Relaxed structures: Mg2Hf2Pt3

One point defect at a time was put into Mg2Hf2Pt3: Hf-on-Mg antisite (13-fold site); Pt vacancy (site 1 of 3). The perfect cell has 28 atoms. Its lattice was held, and the atoms relaxed.

A neutral Hf-on-Mg antisite (13-fold site) in Mg2Hf2Pt3 (R3m), 28-atom cell, relaxed in r2SCAN:
{"group": "R3m", "cell": {"a": 9.033, "c": 21.978}, "sites": [["Hf", "3a", 0, 0, 0.0008], ["Hf", "3a", 0, 0, 0.2423], ["Hf", "3a", 0, 0, 0.7498], ["Hf", "9b", 0.0044, 0.5022, 0.2411], ["Hf", "9b", 0.1713, 0.3426, 0.0833], ["Mg", "3a", 0, 0, 0.4954], ["Mg", "9b", 0.1668, 0.3337, 0.3318], ["Mg", "9b", 0.1674, 0.3349, 0.8269], ["Pt", "3a", 0, 0, 0.3698], ["Pt", "3a", 0, 0, 0.6246], ["Pt", "3a", 0, 0, 0.8737], ["Pt", "9b", 0.0011, 0.5006, 0.8713], ["Pt", "9b", 0.0035, 0.5018, 0.621], ["Pt", "9b", 0.1687, 0.3374, 0.7039]]}

A neutral Hf-on-Mg antisite (13-fold site) in Mg2Hf2Pt3 (R3m), 28-atom cell, relaxed in PBEsol:
{"group": "R3m", "cell": {"a": 8.999, "c": 21.848}, "sites": [["Hf", "3a", 0, 0, 0.0012], ["Hf", "3a", 0, 0, 0.242], ["Hf", "3a", 0, 0, 0.7499], ["Hf", "9b", 0.0042, 0.5021, 0.2407], ["Hf", "9b", 0.1712, 0.3424, 0.0834], ["Mg", "3a", 0, 0, 0.4949], ["Mg", "9b", 0.1668, 0.3336, 0.3327], ["Mg", "9b", 0.1675, 0.3349, 0.8265], ["Pt", "3a", 0, 0, 0.3693], ["Pt", "3a", 0, 0, 0.6243], ["Pt", "3a", 0, 0, 0.8743], ["Pt", "9b", 0.0014, 0.5007, 0.872], ["Pt", "9b", 0.0036, 0.5018, 0.6211], ["Pt", "9b", 0.1687, 0.3373, 0.7031]]}

A neutral Pt vacancy (site 1 of 3) in Mg2Hf2Pt3 (R3m), 28-atom cell, relaxed in r2SCAN:
{"group": "R3m", "cell": {"a": 9.033, "c": 21.978}, "sites": [["Hf", "3a", 0, 0, 0.2493], ["Hf", "3a", 0, 0, 0.7482], ["Hf", "9b", 0.0014, 0.5007, 0.7426], ["Hf", "9b", 0.0193, 0.5096, 0.2482], ["Mg", "3a", 0, 0, 0.4948], ["Mg", "3a", 0, 0, 0.991], ["Mg", "9b", 0.0034, 0.5017, 0.9952], ["Mg", "9b", 0.0076, 0.5038, 0.4996], ["Pt", "3a", 0, 0, 0.1222], ["Pt", "3a", 0, 0, 0.3708], ["Pt", "9b", 0.0004, 0.5002, 0.8706], ["Pt", "9b", 0.0036, 0.5018, 0.3707], ["Pt", "9b", 0.1668, 0.3336, 0.4559]]}

A neutral Pt vacancy (site 1 of 3) in Mg2Hf2Pt3 (R3m), 28-atom cell, relaxed in PBEsol:
{"group": "R3m", "cell": {"a": 8.999, "c": 21.848}, "sites": [["Hf", "3a", 0, 0, 0.2491], ["Hf", "3a", 0, 0, 0.7474], ["Hf", "9b", 0.0026, 0.5013, 0.7422], ["Hf", "9b", 0.0229, 0.5114, 0.2486], ["Mg", "3a", 0, 0, 0.495], ["Mg", "3a", 0, 0, 0.9887], ["Mg", "9b", 0.0044, 0.5022, 0.9948], ["Mg", "9b", 0.0122, 0.5061, 0.5015], ["Pt", "3a", 0, 0, 0.1223], ["Pt", "3a", 0, 0, 0.3713], ["Pt", "9b", 0.0008, 0.5004, 0.1222], ["Pt", "9b", 0.0014, 0.5007, 0.8697], ["Pt", "9b", 0.0039, 0.5019, 0.3714]]}
